Relaxed structures: Pt4Ni4Pd3Si5

Shear strain was applied to Pt4Ni4Pd3Si5 between [010] and [001]. The strain is the decrease of the right angle between them, in hundredths of a radian. Indices refer to the conventional cell of the ordered crystal (Pm). Only the atoms relaxed in the strained cells.

Pt4Ni4Pd3Si5 (Pm), relaxed in PBEsol:
{"group": "Pm", "cell": {"a": 5.349, "b": 3.562, "c": 11.617, "beta": 101.92}, "sites": [["Ni", "1a", 0.6729, 0, 0.8242], ["Ni", "1b", 0.0509, 0.5, 0.5573], ["Ni", "1b", 0.3915, 0.5, 0.1414], ["Ni", "1b", 0.8477, 0.5, 0.0887], ["Pd", "1a", 0.1288, 0, 0.7349], ["Pd", "1a", 0.7132, 0, 0.5596], ["Pd", "1b", 0.4081, 0.5, 0.9064], ["Pt", "1a", 0.0029, 0, 0.3903], ["Pt", "1a", 0.0836, 0, 0.9864], ["Pt", "1a", 0.4724, 0, 0.3303], ["Pt", "1b", 0.4821, 0.5, 0.6789], ["Si", "1a", 0.0867, 0, 0.1909], ["Si", "1a", 0.5646, 0, 0.0375], ["Si", "1b", 0.398, 0.5, 0.4698], ["Si", "1b", 0.7669, 0.5, 0.2758], ["Si", "1b", 0.9297, 0.5, 0.8274]]}

Pt4Ni4Pd3Si5 (Pm), +0.75% shear strain between [010] and [001], relaxed in PBEsol:
16
Lattice="-0.0041 -1.1053 5.2339 3.5615 0.0134 0 0.0435 11.6174 0.0015" pbc="T T T"
Pt 0.028 4.531 0.016
Ni 1.809 6.425 0.267
Pt 0.044 11.367 0.439
Si 3.56 2.136 0.454
Pd 0.037 8.395 0.675
Ni 1.78 1.217 2.049
Si 1.785 5.025 2.083
Pd 1.822 10.085 2.137
Pt 3.56 3.329 2.473
Pt 1.816 7.361 2.524
Si 3.558 -0.175 2.955
Ni 0.035 8.831 3.523
Pd 0.028 5.713 3.734
Si 1.797 2.363 4.014
Ni 1.777 0.101 4.437
Si 1.816 8.592 4.867

Pt4Ni4Pd3Si5 (Pm), +1.5% shear strain between [010] and [001], relaxed in PBEsol:
16
Lattice="-0.0083 -1.1053 5.2339 3.5615 0.0267 0 0.0871 11.6174 0.0015" pbc="T T T"
Pt 0.056 4.531 0.017
Ni 1.837 6.433 0.266
Pt 0.087 11.368 0.439
Si 3.559 2.149 0.455
Pd 0.074 8.395 0.675
Ni 1.778 1.223 2.05
Si 1.789 5.031 2.081
Pd 1.863 10.092 2.137
Pt 3.558 3.342 2.474
Pt 1.85 7.367 2.524
Si 3.555 -0.162 2.956
Ni 0.071 8.83 3.523
Pd 0.056 5.713 3.734
Si 1.813 2.37 4.014
Ni 1.772 0.108 4.437
Si 1.852 8.598 4.867

Pt4Ni4Pd3Si5 (Pm), +2.25% shear strain between [010] and [001], relaxed in PBEsol:
16
Lattice="-0.0124 -1.1053 5.2339 3.5615 0.0401 0 0.1306 11.6174 0.0015" pbc="T T T"
Pt 0.083 4.531 0.018
Ni 1.866 6.44 0.265
Pt 0.131 11.368 0.439
Si 3.558 2.163 0.456
Pd 0.111 8.396 0.676
Ni 1.778 1.229 2.05
Si 1.793 5.038 2.077
Pd 1.903 10.098 2.138
Pt 3.557 3.356 2.475
Pt 1.885 7.373 2.524
Si 3.551 -0.149 2.956
Ni 0.106 8.83 3.524
Pd 0.084 5.713 3.734
Si 1.829 2.377 4.014
Ni 1.768 0.115 4.437
Si 1.887 8.605 4.867
